RhNiCu6 (P4/mmm)

The starting structure is a calculated one from the Alexandria database (agm003770372).

Our DFT code relaxed the cell in r2SCAN, with our DFT code's soft PAW datasets, plane waves to 500 eV, Gaussian smearing of 0.1 eV. A copy was also relaxed with PBEsol (our DFT code).

Computing times, on virtual CPUs of a shared AMD EPYC server
Method | k-points | One run
r2SCAN (our DFT code) | 10×10×5 | 64 s on 1 CPU
PBEsol (our DFT code) | 10×10×5 | 46 s on 1 CPU
MS2 (VASP) | 10×10×5 | not given
HSE06 (our DFT code) | 8×8×4 | 2.2 min on 4 CPUs
HISS (our DFT code) | 8×8×4 | 77 s on 4 CPUs
One run is the wall time to compute the 8-atom cell from scratch, at fixed geometry with those k-points, plus any analysis of its bands, orbitals and charges, which differs between methods.

The properties listed below are for a state with no moment on Ni. The resistivity is only the part that phonons cause in a perfect, ordered crystal, by the Boltzmann equation with harmonic phonons and no thermal expansion. In tests, half of 74 compounds measured 1.1 to 2 times r2SCAN's value, or 1.2 to 2.1 times PBEsol's, in part from their defects. A quarter measured more, carbides often several times as much, and a few about a third less than was computed. The mean over directions is the inverse of the mean conductivity, and is near a polycrystal's value.

data_RhNiCu6
_symmetry_space_group_name_H-M 'P4/mmm'
_symmetry_Int_Tables_number 123
_cell_length_a 3.593
_cell_length_b 3.593
_cell_length_c 7.215
_cell_angle_alpha 90
_cell_angle_beta 90
_cell_angle_gamma 90
loop_
_atom_site_label
_atom_site_fract_x
_atom_site_fract_y
_atom_site_fract_z
Ni1 0 0 0
Cu1 0.5 0.5 0
Cu2 0.5 0.5 0.5
Cu3 0 0.5 0.241
Rh1 0 0 0.5

At 0 K, r2SCAN finds no imaginary vibration in a supercell of 256 atoms. In r2SCAN it is unstable against its elements.

Property | r2SCAN | PBEsol
Formation energy (eV/atom) | 0.043 | 0.043
Volume per atom (Å³) | 11.64 | 11.51
Resistivity from phonons at 300 K (mean over directions), in μΩ cm | 7.49 | 7.29
Bulk modulus (GPa) | n/a | 189

It has no band gap in r2SCAN, and the states at the Fermi level are mainly Cu d, Rh d and Ni d. It has none in HSE06 or HISS either. GAM in the program VASP disagrees on the volume per atom, giving 12.62 Å³.